Ag3ClBr2 (P-3m1)

The starting structure is that of AgBr (Fm-3m), with 1/3 of the Br replaced by Cl in one ordered arrangement.

PBE: plane-wave DFT (our DFT code), gave the structure
HSE06@PBE: hybrid DFT (GPAW), at the PBE geometry
SevenNet-0: machine-learned potential, relaxed for itself

The formation energy's elemental references include the Br2 molecule.

Band gap (eV): PBE gives 0.73, HSE06@PBE gives 2.03
Formation energy (eV/atom): PBE gives −0.404, SevenNet-0 gives −0.439
Volume per atom (Å³): PBE gives 23.96, SevenNet-0 gives 24.17
Bulk modulus (GPa): PBE gives 40
Harmonic-mean electron mass (m_e): PBE gives 0.214

In PBE the gap is indirect; the valence edge is mainly Br p and Ag d; the conduction edge is mainly Ag s. The tight-binding model GFN1-xTB disagrees on the harmonic-mean electron mass, giving 0.659 m_e. r2SCAN in our DFT code disagrees on the formation energy, giving −0.577 eV/atom.

At 0 K, PBE finds no imaginary vibration at the zone centre, though SevenNet-0 finds it unstable, with imaginary vibration at the zone centre (down to 29i cm⁻¹).

data_Ag3ClBr2
_symmetry_space_group_name_H-M 'P-3m1'
_symmetry_Int_Tables_number 164
_cell_length_a 4.083
_cell_length_b 4.083
_cell_length_c 9.957
_cell_angle_alpha 90
_cell_angle_beta 90
_cell_angle_gamma 120
loop_
_atom_site_label
_atom_site_fract_x
_atom_site_fract_y
_atom_site_fract_z
Cl1 0 0 0
Br1 0.3333 0.6667 0.3279
Ag1 0.6667 0.3333 0.1581
Ag2 0 0 0.5

Computing times, on virtual CPUs of a shared Intel Xeon (Granite Rapids) server
Method | k-points | One run
PBE (our DFT code) | 7×7×3 | 29 s on 1 CPU
r2SCAN (our DFT code) | 7×7×3 | 21 s on 1 CPU
HSE06@PBE (GPAW) | 4×4×2 | not given
SevenNet-0 | n/a | under 1 s on 1 CPU
One run is the wall time to compute the 6-atom cell from scratch, at fixed geometry with those k-points, plus any analysis of its bands, orbitals and charges, which differs between methods.